Relaxed structures: WMoS4

One point defect at a time was put into WMoS4: S-on-Mo antisite; Mo-on-W antisite. The perfect cell has 48 atoms. Its lattice was held, and the atoms relaxed.

A neutral S-on-Mo antisite in WMoS4 (P-3m1), 48-atom cell, relaxed in PBE+D3(BJ) (VASP):
48
Lattice="6.3018 0 0 -3.1509 5.4575 0 0 0 24.2002" pbc="T T T"
S 1.577 0.858 1.437
S 3.143 3.631 1.444
S -0.041 3.66 1.437
S 4.701 0.892 1.455
Mo 3.172 1.767 3.004
S 0.616 2.171 3
Mo -1.598 4.531 3.004
Mo 1.543 4.587 3.004
S 1.578 0.857 4.57
S 4.703 0.892 4.55
S 3.143 3.63 4.565
S -0.041 3.662 4.57
S -0.011 1.809 7.463
S 3.14 1.808 7.458
S -1.583 4.54 7.459
S 1.564 4.539 7.458
W 1.566 0.901 9.037
W 4.715 0.9 9.036
W -0.009 3.629 9.037
W 3.14 3.629 9.034
S -0.011 1.81 10.614
S 3.141 1.811 10.613
S -1.586 4.538 10.611
S 1.566 4.538 10.613
S 1.568 0.902 13.547
S 4.719 0.902 13.547
S -0.007 3.631 13.547
S 3.144 3.631 13.547
W -0.007 1.811 15.123
W 3.144 1.811 15.123
W -1.583 4.54 15.123
W 1.568 4.54 15.123
S 1.568 0.902 16.7
S 4.719 0.902 16.7
S -0.007 3.631 16.7
S 3.144 3.631 16.7
S -0.008 1.811 19.629
S 3.143 1.813 19.63
S -1.584 4.54 19.631
S 1.569 4.539 19.63
Mo 1.568 0.902 21.194
Mo 4.718 0.901 21.195
Mo -0.007 3.63 21.194
Mo 3.143 3.63 21.198
S -0.009 1.811 22.756
S 3.143 1.809 22.762
S -1.58 4.542 22.761
S 1.566 4.541 22.762

A neutral Mo-on-W antisite in WMoS4 (P-3m1), 48-atom cell, relaxed in PBE+D3(BJ) (VASP):
{"group": "P3m1", "cell": {"a": 6.302, "c": 24.2}, "sites": [["Mo", "1b", "1/3", "2/3", 0.3747], ["Mo", "1b", "1/3", "2/3", 0.8753], ["Mo", "1c", "2/3", "1/3", 0.1247], ["Mo", "3d", 0.1667, 0.3333, 0.1247], ["Mo", "3d", 0.3333, "1/6", 0.8753], ["S", "1b", "1/3", "2/3", 0.0601], ["S", "1b", "1/3", "2/3", 0.1894], ["S", "1b", "1/3", "2/3", 0.5601], ["S", "1b", "1/3", "2/3", 0.6904], ["S", "1c", "2/3", "1/3", 0.3097], ["S", "1c", "2/3", "1/3", 0.4396], ["S", "1c", "2/3", "1/3", 0.8107], ["S", "1c", "2/3", "1/3", 0.94], ["S", "3d", 0.1667, 0.3333, 0.8107], ["S", "3d", 0.1667, 0.3333, 0.94], ["S", "3d", 0.1667, 0.3334, 0.3096], ["S", "3d", 0.1667, 0.3334, 0.4397], ["S", "3d", 0.3333, 0.1666, 0.1894], ["S", "3d", 0.3333, 0.1667, 0.5601], ["S", "3d", 0.3333, 0.1667, 0.6904], ["S", "3d", 0.3333, 0.1667, 0.0601], ["W", "1c", "2/3", "1/3", 0.6253], ["W", "3d", 0.1667, 0.3333, 0.6253], ["W", "3d", 0.3323, 0.1662, 0.3747]]}
